Ba3Mg4O7 (Immm)

Ba3Mg4O7 was modelled from Ba3Sr4O7 (Immm) by replacing Sr by Mg.

We optimised the atoms and lattice with plane-wave r2SCAN in our DFT code, keeping the symmetry. For comparison we relaxed it with PBEsol (our DFT code) and the machine-learned potential MACE-MPA-0.

Computing times, on virtual CPUs of a shared AMD EPYC server
Method | k-points | One run
r2SCAN (our DFT code) | 10×10×10 | 4.1 min on 2 CPUs
r2SCAN (VASP) | 10×10×10 | not given
PBEsol (our DFT code) | 10×10×10 | 3.4 min on 1 CPU
r2SCAN+D4 (our DFT code) | 10×10×10 | 1.7 min on 2 CPUs
HSE06 (our DFT code) | 10×10×10 | 4 min on 16 CPUs
MACE-MPA-0 | n/a | under 1 s on 1 CPU
One run is the wall time to compute the 14-atom cell from scratch, at fixed geometry with those k-points, plus any analysis of its bands, orbitals and charges, which differs between methods.

An atom moved by 0.8 Å as the cell relaxed, so its bonds may not be those that it was built with. A machine-learned potential finds that this structure, once disturbed, distorts and gains at least 174 meV per atom. The density of states is a broadened average over interpolated bands, and can be 20% or more from the value at the Fermi level itself.

data_Ba3Mg4O7
_symmetry_space_group_name_H-M 'Immm'
_symmetry_Int_Tables_number 71
_cell_length_a 3.531
_cell_length_b 4.667
_cell_length_c 28.297
_cell_angle_alpha 90
_cell_angle_beta 90
_cell_angle_gamma 90
loop_
_atom_site_label
_atom_site_fract_x
_atom_site_fract_y
_atom_site_fract_z
O1 0 0.5 0
O2 0.5 0 0.0724
O3 0.5 0 0.2342
O4 0 0.5 0.1074
Mg1 0 0 0.2621
Mg2 0 0 0.4306
Ba1 0 0 0
Ba2 0 0 0.1354

Property | r2SCAN | PBEsol | MACE-MPA-0
Formation energy (eV/atom) | −2.386 | −2.263 | −2.286
Volume per atom (Å³) | 16.66 | 16.16 | 18.99
Density of states within 0.4 eV of E_F (states/eV per atom) | 0.09 | 0.09 | n/a
Highest phonon at Γ (cm⁻¹) | n/a | 615 | 616

It has no band gap in r2SCAN, and the states at the Fermi level are mainly O p. It has none in HSE06 either. The force field rigid-ion Morse has no result, as it relaxes the crystal to another structure.

At 0 K, PBEsol finds it unstable, with imaginary vibration at the zone centre (down to 279i cm⁻¹).